Relaxed structures: Co3PtSi8

In Co3PtSi8 at 4 GPa, every Pt atom was replaced by Ti, Ru, Pd or Ir. Each began in the structure of Co3PtSi8, and the atoms and the lattice relaxed at 4 GPa within its symmetry.

Co3PdSi8 (Cmmm), at 4 GPa, relaxed in PBE (VASP):
{"group": "Cmmm", "cell": {"a": 7.623, "b": 10.995, "c": 3.789}, "sites": [["Co", "2a", 0, 0, 0], ["Co", "4f", 0.25, 0.25, 0.5], ["Pd", "2b", 0, 0.5, 0], ["Si", "4j", 0, 0.1232, 0.5], ["Si", "4j", 0, 0.3599, 0.5], ["Si", "8p", 0.2371, 0.1305, 0]]}

Co3IrSi8 (Cmmm), at 4 GPa, relaxed in PBE (VASP):
{"group": "Cmmm", "cell": {"a": 7.614, "b": 10.938, "c": 3.804}, "sites": [["Co", "2a", 0, 0, 0], ["Co", "4f", 0.25, 0.25, 0.5], ["Ir", "2b", 0, 0.5, 0], ["Si", "4j", 0, 0.1236, 0.5], ["Si", "4j", 0, 0.3623, 0.5], ["Si", "8p", 0.2386, 0.1305, 0]]}
